Computed properties of VFe5Co4 (P4/mmm)

The starting structure is that of CoFe (Pm-3m), with 1/5 of the Co replaced by V in one ordered arrangement.

VASP relaxed the cell in PBEsol, with PBE PAW potentials (V_sv, Fe, Co), a 500 eV cutoff, Gaussian smearing of 0.1 eV. A copy was also relaxed with the machine-learned potential PET-OMat-S.

Computing times, on virtual CPUs of a shared server
Method | k-points | One run
PBEsol (VASP) | 11×11×2 | 3.5 min on 8 CPUs
r2SCAN (VASP) | 11×11×2 | 11 min on 16 CPUs
PET-OMat-S | n/a | under 1 s on 1 CPU
One run is the wall time to compute the 10-atom cell from scratch, at fixed geometry with those k-points, plus any analysis of its bands, orbitals and charges, which differs between methods.

The spins were started parallel, and another order may lie lower.

Property | Method and value
Formation energy (eV/atom) | PET-OMat-S gives −0.061
Volume per atom (Å³) | PET-OMat-S gives 11.59
Bulk modulus (GPa) | PET-OMat-S gives 174

At 0 K, PET-OMat-S finds no imaginary vibration in a supercell of 40 atoms.

data_VFe5Co4
_symmetry_space_group_name_H-M 'P4/mmm'
_symmetry_Int_Tables_number 123
_cell_length_a 2.826
_cell_length_b 2.826
_cell_length_c 13.825
_cell_angle_alpha 90
_cell_angle_beta 90
_cell_angle_gamma 90
loop_
_atom_site_label
_atom_site_fract_x
_atom_site_fract_y
_atom_site_fract_z
V1 0.5 0.5 0.5
Fe1 0 0 0.1998
Fe2 0 0 0
Fe3 0 0 0.4003
Co1 0.5 0.5 0.0996
Co2 0.5 0.5 0.2975